AgCu2PTe4 (Ama2)

This crystal was built from AgCu2PS4 (I-42m) by replacing S by Te, then rearranging the P and Cu atoms into a pattern of space group Ama2.

Method
Structure relaxed by r2SCAN in the program VASP. Relaxed separately: PBEsol (VASP) and the machine-learned potential PET-OMat-S.

Computing times, on virtual CPUs of a shared Intel Xeon server
Method | k-points | One run
r2SCAN (VASP) | 5×5×4 | not given
r2SCAN (GPAW) | 5×5×4 | 18 min on 8 CPUs
PBEsol (VASP) | 5×5×4 | not given
TASK (VASP) | 5×5×4 | not given
HSE06 (VASP) | 3×3×2 | not given
PET-OMat-S | n/a | under 1 s on 1 CPU
One run is the wall time to compute the 16-atom cell from scratch, at fixed geometry with those k-points, plus any analysis of its bands, orbitals and charges, which differs between methods.

The formation energy's elemental references include orthorhombic P. The density of states is a broadened average over interpolated bands, and can be 20% or more from the value at the Fermi level itself.

Structure
The crystal is orthorhombic (Ama2). Its primitive cell in extended XYZ format, in Å:
16
Lattice="-2.9472 2.9472 -5.5257 2.9472 -2.9472 -5.5257 -6.6158 -6.6158 0" pbc="T T T"
Cu -0.086 0.086 -5.473
Cu -6.169 -0.447 -5.473
Cu -3.128 -0.18 -8.204
Cu -6.435 -3.488 -8.204
Te 1.379 -1.379 -7.023
Te -4.84 -1.776 -7.141
Te -4.833 -4.899 -9.683
Te -1.591 -1.525 -4.158
Te -1.415 1.415 -7.141
Te -1.74 -4.876 -7.023
Te -5.09 -5.025 -4.158
Te -1.717 -1.782 -9.683
P -3.488 -6.435 -8.148
P -0.18 -3.128 -8.148
Ag 0.05 -0.05 -10.951
Ag -3.358 -3.258 -5.425

Stability
At 0 K, PET-OMat-S finds no imaginary vibration in a supercell of 64 atoms. In r2SCAN another ordering, of space group Fmm2, lies 72 meV/atom lower.

Properties
Formation energy (eV/atom): r2SCAN gives 0.032, PBEsol gives 0.086, PET-OMat-S gives 0.033
Volume per atom (Å³): r2SCAN gives 26.94, PBEsol gives 26.11, PET-OMat-S gives 27.64
Bulk modulus (GPa): PET-OMat-S gives 46
Density of states within 0.4 eV of E_F (states/eV per atom): r2SCAN gives 0.46, PBEsol gives 0.47

It has no band gap in r2SCAN, and the states at the Fermi level are mainly Te p and Cu d.